Relaxed structures: In2AlP2Sb

In In2AlP2Sb, every Sb atom was replaced by As or Bi. Each began in the structure of In2AlP2Sb, and the atoms and the lattice relaxed within its symmetry.

In2AlP2Sb (P-3m1), relaxed in MS0 (VASP):
{"group": "P-3m1", "cell": {"a": 3.783, "c": 10.289}, "sites": [["Al", "1a", 0, 0, 0], ["In", "2d", "1/3", "2/3", 0.2888], ["P", "2d", "1/3", "2/3", 0.8693], ["Sb", "1b", 0, 0, 0.5]]}

In2AlP2As (P-3m1), relaxed in r2SCAN (VASP):
{"group": "P-3m1", "cell": {"a": 3.801, "c": 9.523}, "sites": [["Al", "1a", 0, 0, 0], ["As", "1b", 0, 0, 0.5], ["In", "2d", "1/3", "2/3", 0.3142], ["P", "2d", "1/3", "2/3", 0.8582]]}

In2AlP2As (P-3m1), relaxed in MS0 (VASP):
{"group": "P-3m1", "cell": {"a": 3.788, "c": 9.536}, "sites": [["Al", "1a", 0, 0, 0], ["As", "1b", 0, 0, 0.5], ["In", "2d", "1/3", "2/3", 0.3138], ["P", "2d", "1/3", "2/3", 0.8602]]}

In2AlP2Bi (P-3m1), relaxed in PBEsol (VASP):
{"group": "P-3m1", "cell": {"a": 3.759, "c": 10.719}, "sites": [["Al", "1a", 0, 0, 0], ["Bi", "1b", 0, 0, 0.5], ["In", "2d", "1/3", "2/3", 0.2746], ["P", "2d", "1/3", "2/3", 0.8742]]}

In2AlP2Bi (P-3m1), relaxed in MS0 (VASP):
{"group": "P-3m1", "cell": {"a": 3.77, "c": 10.758}, "sites": [["Al", "1a", 0, 0, 0], ["Bi", "1b", 0, 0, 0.5], ["In", "2d", "1/3", "2/3", 0.2767], ["P", "2d", "1/3", "2/3", 0.8752]]}

In2AlP2As (P-3m1), held on the lattice of In2AlP2Sb, relaxed in r2SCAN (VASP):
{"group": "P-3m1", "cell": {"a": 3.817, "c": 10.214}, "sites": [["Al", "1a", 0, 0, 0], ["As", "1b", 0, 0, 0.5], ["In", "2d", "1/3", "2/3", 0.3086], ["P", "2d", "1/3", "2/3", 0.8599]]}

In2AlP2As (P-3m1), held on the lattice of In2AlP2Sb, relaxed in PBEsol (VASP):
{"group": "P-3m1", "cell": {"a": 3.775, "c": 10.255}, "sites": [["Al", "1a", 0, 0, 0], ["As", "1b", 0, 0, 0.5], ["In", "2d", "1/3", "2/3", 0.3072], ["P", "2d", "1/3", "2/3", 0.861]]}

In2AlP2As (P-3m1), held on the lattice of In2AlP2Sb, relaxed in MS0 (VASP):
{"group": "P-3m1", "cell": {"a": 3.784, "c": 10.283}, "sites": [["Al", "1a", 0, 0, 0], ["As", "1b", 0, 0, 0.5], ["In", "2d", "1/3", "2/3", 0.3073], ["P", "2d", "1/3", "2/3", 0.8631]]}
